Orthorhombic Ni4Cu3Al7 from first principles

The starting structure is that of NiAl (Pm-3m), with 3/7 of the Ni replaced by Cu in one ordered arrangement.

Method
The geometry is from r2SCAN (our DFT code, 500 eV cutoff) under symmetry constraints. Values from PBEsol (our DFT code), the machine-learned potential MACE-MPA-0 and the hybrid HISS (our DFT code) follow a separate relaxation.

Computing times, on virtual CPUs of a shared AMD EPYC server
Method | k-points | One run
r2SCAN (our DFT code) | 10×7×7 | 3 min on 1 CPU
r2SCAN (VASP) | 10×7×7 | not given
PBEsol (our DFT code) | 10×7×7 | 2.4 min on 1 CPU
r2SCAN+rVV10 (our DFT code) | 10×7×7 | 82 s on 2 CPUs
HISS (our DFT code) | 10×7×7 | 68 s on 16 CPUs
HSE06 (our DFT code) | 10×7×7 | 81 s on 16 CPUs
MACE-MPA-0 | n/a | under 1 s on 1 CPU
One run is the wall time to compute the 14-atom cell from scratch, at fixed geometry with those k-points, plus any analysis of its bands, orbitals and charges, which differs between methods.

The properties listed below are for a state with no moment on Ni. HISS tends to make a metal's bands too wide and its moments too large, so a GGA is often nearer to measurement. HISS is a doubly range-separated hybrid on PBE, with exact exchange only at middle range. The density of states is a broadened average over interpolated bands, and can be 20% or more from the value at the Fermi level itself. The k-mesh alone can make changes of about 3% in the density of states, so its trend here is hardly resolved.

Structure
Orthorhombic, Amm2 (No. 38), with a = 2.908 Å, b = 4.092 Å, c = 28.685 Å
Al 2b (1/2, 0, 0.9309), 2b (1/2, 0, 0.3581), 2b (1/2, 0, 0.7867), 2b (1/2, 0, 0.2166), 2b (1/2, 0, 0.6397), 2b (1/2, 0, 0.0685), 2b (1/2, 0, 0.4995)
Ni 2a (0, 0, 0.9997), 2a (0, 0, 0.4285), 2a (0, 0, 0.2863), 2a (0, 0, 0.5708)
Cu 2a (0, 0, 0.8584), 2a (0, 0, 0.7133), 2a (0, 0, 0.1429)

Properties
Property | Method and value
Formation energy (eV/atom) | r2SCAN gives −0.496, PBEsol gives −0.486, MACE-MPA-0 gives −0.461
Bulk modulus (GPa) | PBEsol gives 156, MACE-MPA-0 gives 153
Density of states within 0.4 eV of E_F (states/eV per atom) | r2SCAN gives 0.26, PBEsol gives 0.27, HISS gives 0.18

Stability
At 0 K, PBEsol finds no imaginary vibration at the zone centre.